Relaxed structures: BaAl2O4

Biaxial strain was applied to BaAl2O4 in the (001) plane. Positive strain is tensile. Indices refer to the conventional cell of the ordered crystal (Ama2). The atoms and the rest of the lattice relaxed, so that the only stress is the imposed one.

BaAl2O4 (Ama2), relaxed in SCAN+rVV10 (VASP):
{"group": "Ama2", "cell": {"a": 8.775, "b": 9.095, "c": 5.145}, "sites": [["Al", "8c", 0.0544, 0.3303, 0.0136], ["Ba", "4b", 0.25, 0.0036, 0.0028], ["O", "4a", 0, 0, 0.6422], ["O", "4b", 0.25, 0.318, 0.0689], ["O", "8c", 0.0254, 0.3198, 0.6773]]}

BaAl2O4 (Ama2), relaxed in AM05 (SIESTA):
{"group": "Ama2", "cell": {"a": 8.861, "b": 9.138, "c": 5.178}, "sites": [["Al", "8c", 0.0536, 0.3306, 0.0136], ["Ba", "4b", 0.25, 0.0039, 0.0029], ["O", "4a", 0, 0, 0.6502], ["O", "4b", 0.25, 0.3195, 0.0641], ["O", "8c", 0.0225, 0.3232, 0.6757]]}

BaAl2O4 (Ama2), -1% biaxial strain in the (001) plane, relaxed in r2SCAN (our DFT code):
{"group": "Ama2", "cell": {"a": 8.72, "b": 9.033, "c": 5.215}, "sites": [["Al", "8c", 0.054, 0.3296, 0.0125], ["Ba", "4b", 0.25, 0.0025, 0.9995], ["O", "4a", 0, 0, 0.6416], ["O", "4b", 0.25, 0.3151, 0.0707], ["O", "8c", 0.0268, 0.3196, 0.6794]]}

BaAl2O4 (Ama2), -1% biaxial strain in the (001) plane, relaxed in PBEsol (our DFT code):
{"group": "Ama2", "cell": {"a": 8.673, "b": 9.009, "c": 5.208}, "sites": [["Al", "8c", 0.0537, 0.1713, 0.4879], ["Ba", "4b", 0.25, 0.4976, 0.5056], ["O", "4a", 0, 0, 0.3563], ["O", "4b", 0.25, 0.1892, 0.4187], ["O", "8c", 0.0317, 0.1789, 0.824]]}

BaAl2O4 (Ama2), -1% biaxial strain in the (001) plane, relaxed in SCAN+rVV10 (VASP):
{"group": "Ama2", "cell": {"a": 8.688, "b": 9.003, "c": 5.189}, "sites": [["Al", "8c", 0.0539, 0.3296, 0.0124], ["Ba", "4b", 0.25, 0.0031, 0.9996], ["O", "4a", 0, 0, 0.6424], ["O", "4b", 0.25, 0.3147, 0.0722], ["O", "8c", 0.0274, 0.3202, 0.6783]]}

BaAl2O4 (Ama2), -1% biaxial strain in the (001) plane, relaxed in AM05 (SIESTA):
{"group": "Ama2", "cell": {"a": 8.773, "b": 9.046, "c": 5.223}, "sites": [["Al", "8c", 0.0529, 0.17, 0.4876], ["Ba", "4b", 0.25, 0.4968, 0.5004], ["O", "4a", 0, 0, 0.349], ["O", "4b", 0.25, 0.1836, 0.4334], ["O", "8c", 0.0242, 0.1763, 0.8231]]}

BaAl2O4 (Ama2), +1% biaxial strain in the (001) plane, relaxed in r2SCAN (our DFT code):
{"group": "Ama2", "cell": {"a": 8.896, "b": 9.215, "c": 5.13}, "sites": [["Al", "8c", 0.0552, 0.331, 0.0147], ["Ba", "4b", 0.25, 0.0036, 0.0053], ["O", "4a", 0, 0, 0.6403], ["O", "4b", 0.25, 0.3212, 0.066], ["O", "8c", 0.0236, 0.3185, 0.6774]]}

BaAl2O4 (Ama2), +1% biaxial strain in the (001) plane, relaxed in PBEsol (our DFT code):
{"group": "Ama2", "cell": {"a": 8.848, "b": 9.191, "c": 5.119}, "sites": [["Al", "8c", 0.0548, 0.3301, 0.0145], ["Ba", "4b", 0.25, 0.0027, 0.0004], ["O", "4a", 0, 0, 0.6427], ["O", "4b", 0.25, 0.3173, 0.0766], ["O", "8c", 0.0283, 0.3201, 0.6735]]}

BaAl2O4 (Ama2), +1% biaxial strain in the (001) plane, relaxed in SCAN+rVV10 (VASP):
{"group": "Ama2", "cell": {"a": 8.863, "b": 9.185, "c": 5.1}, "sites": [["Al", "8c", 0.055, 0.3311, 0.0147], ["Ba", "4b", 0.25, 0.0046, 0.0063], ["O", "4a", 0, 0, 0.6419], ["O", "4b", 0.25, 0.3215, 0.0658], ["O", "8c", 0.0233, 0.3194, 0.6762]]}

BaAl2O4 (Ama2), +1% biaxial strain in the (001) plane, relaxed in AM05 (SIESTA):
{"group": "Ama2", "cell": {"a": 8.95, "b": 9.228, "c": 5.135}, "sites": [["Al", "8c", 0.0542, 0.3313, 0.0148], ["Ba", "4b", 0.25, 0.0045, 0.006], ["O", "4a", 0, 0, 0.6495], ["O", "4b", 0.25, 0.3227, 0.0613], ["O", "8c", 0.0208, 0.3227, 0.6746]]}

BaAl2O4 (Ama2), +2% biaxial strain in the (001) plane, relaxed in r2SCAN (our DFT code):
{"group": "Ama2", "cell": {"a": 8.984, "b": 9.307, "c": 5.09}, "sites": [["Al", "8c", 0.0557, 0.3317, 0.0158], ["Ba", "4b", 0.25, 0.004, 0.0078], ["O", "4a", 0, 0, 0.6398], ["O", "4b", 0.25, 0.3246, 0.0631], ["O", "8c", 0.0216, 0.3179, 0.6767]]}

BaAl2O4 (Ama2), +2% biaxial strain in the (001) plane, relaxed in PBEsol (our DFT code):
{"group": "Ama2", "cell": {"a": 8.936, "b": 9.282, "c": 5.075}, "sites": [["Al", "8c", 0.0553, 0.3309, 0.0157], ["Ba", "4b", 0.25, 0.0028, 0.0032], ["O", "4a", 0, 0, 0.6425], ["O", "4b", 0.25, 0.3212, 0.0735], ["O", "8c", 0.0262, 0.3196, 0.6725]]}

BaAl2O4 (Ama2), +2% biaxial strain in the (001) plane, relaxed in SCAN+rVV10 (VASP):
{"group": "Ama2", "cell": {"a": 8.951, "b": 9.276, "c": 5.058}, "sites": [["Al", "8c", 0.0556, 0.3318, 0.0159], ["Ba", "4b", 0.25, 0.0052, 0.009], ["O", "4a", 0, 0, 0.6414], ["O", "4b", 0.25, 0.3248, 0.0626], ["O", "8c", 0.0213, 0.3188, 0.6754]]}

BaAl2O4 (Ama2), +2% biaxial strain in the (001) plane, relaxed in AM05 (SIESTA):
{"group": "Ama2", "cell": {"a": 9.039, "b": 9.32, "c": 5.092}, "sites": [["Al", "8c", 0.0549, 0.332, 0.0161], ["Ba", "4b", 0.25, 0.0052, 0.0088], ["O", "4a", 0, 0, 0.6489], ["O", "4b", 0.25, 0.3263, 0.0579], ["O", "8c", 0.0187, 0.322, 0.674]]}

BaAl2O4 (Ama2), +2% biaxial strain in the (001) plane, other dimensions held, relaxed in r2SCAN (our DFT code):
{"group": "Ama2", "cell": {"a": 8.984, "b": 9.307, "c": 5.172}, "sites": [["Al", "8c", 0.0555, 0.3314, 0.015], ["Ba", "4b", 0.25, 0.0018, 0.0052], ["O", "4a", 0, 0, 0.6382], ["O", "4b", 0.25, 0.324, 0.0608], ["O", "8c", 0.021, 0.3167, 0.6807]]}

BaAl2O4 (Ama2), +2% biaxial strain in the (001) plane, other dimensions held, relaxed in PBEsol (our DFT code):
{"group": "Ama2", "cell": {"a": 8.936, "b": 9.282, "c": 5.163}, "sites": [["Al", "8c", 0.0551, 0.3305, 0.0149], ["Ba", "4b", 0.25, 0.0003, 0.9998], ["O", "4a", 0, 0, 0.6404], ["O", "4b", 0.25, 0.3201, 0.0724], ["O", "8c", 0.0263, 0.3183, 0.6766]]}

BaAl2O4 (Ama2), +2% biaxial strain in the (001) plane, other dimensions held, relaxed in SCAN+rVV10 (VASP):
{"group": "Ama2", "cell": {"a": 8.951, "b": 9.276, "c": 5.145}, "sites": [["Al", "8c", 0.0553, 0.3316, 0.0152], ["Ba", "4b", 0.25, 0.0032, 0.0061], ["O", "4a", 0, 0, 0.6403], ["O", "4b", 0.25, 0.3246, 0.0592], ["O", "8c", 0.0201, 0.3177, 0.6799]]}

BaAl2O4 (Ama2), +2% biaxial strain in the (001) plane, other dimensions held, relaxed in AM05 (SIESTA):
{"group": "Ama2", "cell": {"a": 9.039, "b": 9.32, "c": 5.179}, "sites": [["Al", "8c", 0.0546, 0.3319, 0.0152], ["Ba", "4b", 0.25, 0.003, 0.0064], ["O", "4a", 0, 0, 0.6481], ["O", "4b", 0.25, 0.3261, 0.0539], ["O", "8c", 0.0172, 0.321, 0.6784]]}
